Relaxed structures: La2FeScSe6

Hydrostatic pressure was applied to La2FeScSe6. The atoms and the lattice relaxed at each pressure.

La2FeScSe6 (Fm-3m), at 1 GPa, spin-polarized, relaxed in PBEsol (VASP):
{"group": "Fm-3m", "cell": {"a": 9.659}, "sites": [["Fe", "4a", 0, 0, 0], ["La", "8c", 0.25, 0.25, 0.25], ["Sc", "4b", 0, 0, 0.5], ["Se", "24e", 0, 0, 0.2388]]}

La2FeScSe6 (Fm-3m), at 2 GPa, spin-polarized, relaxed in PBEsol (VASP):
{"group": "Fm-3m", "cell": {"a": 9.621}, "sites": [["Fe", "4a", 0, 0, 0], ["La", "8c", 0.25, 0.25, 0.25], ["Sc", "4b", 0, 0, 0.5], ["Se", "24e", 0, 0, 0.2389]]}

La2FeScSe6 (Fm-3m), at 3 GPa, spin-polarized, relaxed in PBEsol (VASP):
{"group": "Fm-3m", "cell": {"a": 9.586}, "sites": [["Fe", "4a", 0, 0, 0], ["La", "8c", 0.25, 0.25, 0.25], ["Sc", "4b", 0, 0, 0.5], ["Se", "24e", 0, 0, 0.239]]}
